Relaxed structures: Ni2CuSn

A uniaxial stress strained Ni2CuSn along [110]. Positive strain is tensile. The atoms and the rest of the lattice relaxed, so that the only stress is the imposed one.

Ni2CuSn (Fm-3m), unstable to distortion according to a learned potential, relaxed in SOGGA11 (VASP):
{"group": "Fm-3m", "cell": {"a": 6.115}, "sites": [["Cu", "4a", 0, 0, 0], ["Ni", "8c", 0.25, 0.25, 0.25], ["Sn", "4b", 0, 0, 0.5]]}

Ni2CuSn (Fm-3m), unstable to distortion according to a learned potential, relaxed in HSE03 (our DFT code):
{"group": "Fm-3m", "cell": {"a": 5.931}, "sites": [["Cu", "4a", 0, 0, 0], ["Ni", "8c", 0.25, 0.25, 0.25], ["Sn", "4b", 0, 0, 0.5]]}

Ni2CuSn (Fm-3m), unstable to distortion according to a learned potential, relaxed in optB88-vdW (SIESTA):
{"group": "Fm-3m", "cell": {"a": 6.012}, "sites": [["Cu", "4a", 0, 0, 0], ["Ni", "8c", 0.25, 0.25, 0.25], ["Sn", "4b", 0, 0, 0.5]]}

Ni2CuSn (Fm-3m), +1% uniaxial strain along [110], relaxed in r2SCAN (our DFT code):
{"group": "Immm", "cell": {"a": 4.217, "b": 4.225, "c": 5.816}, "sites": [["Cu", "2a", 0, 0, 0], ["Ni", "4j", 0, 0.5, 0.2502], ["Sn", "2c", 0, 0, 0.5]]}

Ni2CuSn (Fm-3m), +1% uniaxial strain along [110], relaxed in PBEsol (our DFT code):
{"group": "Immm", "cell": {"a": 4.205, "b": 4.211, "c": 5.79}, "sites": [["Cu", "2a", 0, 0, 0], ["Ni", "4j", 0, 0.5, 0.2501], ["Sn", "2c", 0, 0, 0.5]]}

Ni2CuSn (Fm-3m), +1% uniaxial strain along [110], relaxed in SOGGA11 (VASP):
{"group": "Immm", "cell": {"a": 4.366, "b": 4.367, "c": 5.997}, "sites": [["Cu", "2a", 0, 0, 0], ["Ni", "4j", 0, 0.5, 0.25], ["Sn", "2c", 0, 0, 0.5]]}

Ni2CuSn (Fm-3m), +1% uniaxial strain along [110], relaxed in r2SCAN+SOC (our DFT code):
{"group": "Immm", "cell": {"a": 4.217, "b": 4.224, "c": 5.813}, "sites": [["Cu", "2a", 0, 0, 0], ["Ni", "4j", 0, 0.5, 0.2501], ["Sn", "2c", 0, 0, 0.5]]}

Ni2CuSn (Fm-3m), +1% uniaxial strain along [110], relaxed in HSE03 (our DFT code):
{"group": "Immm", "cell": {"a": 4.221, "b": 4.236, "c": 5.843}, "sites": [["Cu", "2a", 0, 0, 0], ["Ni", "4j", 0, 0.5, 0.2502], ["Sn", "2c", 0, 0, 0.5]]}

Ni2CuSn (Fm-3m), +1% uniaxial strain along [110], relaxed in HSE06 (our DFT code):
{"group": "Immm", "cell": {"a": 4.219, "b": 4.232, "c": 5.834}, "sites": [["Cu", "2a", 0, 0, 0], ["Ni", "4j", 0, 0.5, 0.2502], ["Sn", "2c", 0, 0, 0.5]]}

Ni2CuSn (Fm-3m), +1% uniaxial strain along [110], relaxed in optB88-vdW (SIESTA):
{"group": "Immm", "cell": {"a": 4.284, "b": 4.294, "c": 5.909}, "sites": [["Cu", "2a", 0, 0, 0], ["Ni", "4j", 0, 0.5, 0.2501], ["Sn", "2c", 0, 0, 0.5]]}

Ni2CuSn (Fm-3m), +2% uniaxial strain along [110], relaxed in r2SCAN (our DFT code):
{"group": "Immm", "cell": {"a": 4.252, "b": 4.267, "c": 5.715}, "sites": [["Cu", "2a", 0, 0, 0], ["Ni", "4j", 0, 0.5, 0.2503], ["Sn", "2c", 0, 0, 0.5]]}

Ni2CuSn (Fm-3m), +2% uniaxial strain along [110], relaxed in PBEsol (our DFT code):
{"group": "Immm", "cell": {"a": 4.241, "b": 4.252, "c": 5.689}, "sites": [["Cu", "2a", 0, 0, 0], ["Ni", "4j", 0, 0.5, 0.2502], ["Sn", "2c", 0, 0, 0.5]]}

Ni2CuSn (Fm-3m), +2% uniaxial strain along [110], relaxed in SOGGA11 (VASP):
{"group": "Immm", "cell": {"a": 4.406, "b": 4.411, "c": 5.889}, "sites": [["Cu", "2a", 0, 0, 0], ["Ni", "4j", 0, 0.5, 0.2501], ["Sn", "2c", 0, 0, 0.5]]}

Ni2CuSn (Fm-3m), +2% uniaxial strain along [110], relaxed in r2SCAN+SOC (our DFT code):
{"group": "Immm", "cell": {"a": 4.253, "b": 4.266, "c": 5.712}, "sites": [["Cu", "2a", 0, 0, 0], ["Ni", "4j", 0, 0.5, 0.2502], ["Sn", "2c", 0, 0, 0.5]]}

Ni2CuSn (Fm-3m), +2% uniaxial strain along [110], relaxed in optB88-vdW (SIESTA):
{"group": "Immm", "cell": {"a": 4.32, "b": 4.337, "c": 5.808}, "sites": [["Cu", "2a", 0, 0, 0], ["Ni", "4j", 0, 0.5, 0.2503], ["Sn", "2c", 0, 0, 0.5]]}

Ni2CuSn (Fm-3m), +3% uniaxial strain along [110], relaxed in r2SCAN (our DFT code):
{"group": "Immm", "cell": {"a": 4.283, "b": 4.309, "c": 5.629}, "sites": [["Cu", "2a", 0, 0, 0], ["Ni", "4j", 0, 0.5, 0.2505], ["Sn", "2c", 0, 0, 0.5]]}

Ni2CuSn (Fm-3m), +3% uniaxial strain along [110], relaxed in PBEsol (our DFT code):
{"group": "Immm", "cell": {"a": 4.27, "b": 4.294, "c": 5.605}, "sites": [["Cu", "2a", 0, 0, 0], ["Ni", "4j", 0, 0.5, 0.2505], ["Sn", "2c", 0, 0, 0.5]]}

Ni2CuSn (Fm-3m), +3% uniaxial strain along [110], relaxed in SOGGA11 (VASP):
{"group": "Immm", "cell": {"a": 4.436, "b": 4.454, "c": 5.801}, "sites": [["Cu", "2a", 0, 0, 0], ["Ni", "4j", 0, 0.5, 0.2503], ["Sn", "2c", 0, 0, 0.5]]}

Ni2CuSn (Fm-3m), +3% uniaxial strain along [110], relaxed in r2SCAN+SOC (our DFT code):
{"group": "Immm", "cell": {"a": 4.288, "b": 4.308, "c": 5.618}, "sites": [["Cu", "2a", 0, 0, 0], ["Ni", "4j", 0, 0.5, 0.2504], ["Sn", "2c", 0, 0, 0.5]]}

Ni2CuSn (Fm-3m), +3% uniaxial strain along [110], relaxed in HSE03 (our DFT code):
{"group": "Immm", "cell": {"a": 4.282, "b": 4.32, "c": 5.667}, "sites": [["Cu", "2a", 0, 0, 0], ["Ni", "4j", 0, 0.5, 0.2505], ["Sn", "2c", 0, 0, 0.5]]}

Ni2CuSn (Fm-3m), +3% uniaxial strain along [110], relaxed in HSE06 (our DFT code):
{"group": "Immm", "cell": {"a": 4.315, "b": 4.32, "c": 5.584}, "sites": [["Cu", "2a", 0, 0, 0], ["Ni", "4j", 0, 0.5, 0.2501], ["Sn", "2c", 0, 0, 0.5]]}

Ni2CuSn (Fm-3m), +3% uniaxial strain along [110], relaxed in optB88-vdW (SIESTA):
{"group": "Immm", "cell": {"a": 4.347, "b": 4.379, "c": 5.729}, "sites": [["Cu", "2a", 0, 0, 0], ["Ni", "4j", 0, 0.5, 0.2503], ["Sn", "2c", 0, 0, 0.5]]}

Ni2CuSn (Fm-3m), +3% uniaxial strain along [110], other dimensions held, relaxed in r2SCAN (our DFT code):
{"group": "Immm", "cell": {"a": 4.183, "b": 4.309, "c": 5.916}, "sites": [["Cu", "2a", 0, 0, 0], ["Ni", "4j", 0, 0.5, 0.2526], ["Sn", "2c", 0, 0, 0.5]]}

Ni2CuSn (Fm-3m), +3% uniaxial strain along [110], other dimensions held, relaxed in PBEsol (our DFT code):
{"group": "Immm", "cell": {"a": 4.169, "b": 4.294, "c": 5.896}, "sites": [["Cu", "2a", 0, 0, 0], ["Ni", "4j", 0, 0.5, 0.2526], ["Sn", "2c", 0, 0, 0.5]]}

Ni2CuSn (Fm-3m), +3% uniaxial strain along [110], other dimensions held, relaxed in SOGGA11 (VASP):
{"group": "Immm", "cell": {"a": 4.324, "b": 4.454, "c": 6.115}, "sites": [["Cu", "2a", 0, 0, 0], ["Ni", "4j", 0, 0.5, 0.2525], ["Sn", "2c", 0, 0, 0.5]]}

Ni2CuSn (Fm-3m), +3% uniaxial strain along [110], other dimensions held, relaxed in r2SCAN+SOC (our DFT code):
{"group": "Immm", "cell": {"a": 4.183, "b": 4.308, "c": 5.915}, "sites": [["Cu", "2a", 0, 0, 0], ["Ni", "4j", 0, 0.5, 0.2525], ["Sn", "2c", 0, 0, 0.5]]}

Ni2CuSn (Fm-3m), +3% uniaxial strain along [110], other dimensions held, relaxed in HSE03 (our DFT code):
{"group": "Immm", "cell": {"a": 4.194, "b": 4.32, "c": 5.931}, "sites": [["Cu", "2a", 0, 0, 0], ["Ni", "4j", 0, 0.5, 0.2517], ["Sn", "2c", 0, 0, 0.5]]}

Ni2CuSn (Fm-3m), +3% uniaxial strain along [110], other dimensions held, relaxed in HSE06 (our DFT code):
{"group": "Immm", "cell": {"a": 4.19, "b": 4.315, "c": 5.925}, "sites": [["Cu", "2a", 0, 0, 0], ["Ni", "4j", 0, 0.5, 0.2516], ["Sn", "2c", 0, 0, 0.5]]}

Ni2CuSn (Fm-3m), +3% uniaxial strain along [110], other dimensions held, relaxed in optB88-vdW (SIESTA):
{"group": "Immm", "cell": {"a": 4.252, "b": 4.379, "c": 6.013}, "sites": [["Cu", "2a", 0, 0, 0], ["Ni", "4j", 0, 0.5, 0.253], ["Sn", "2c", 0, 0, 0.5]]}
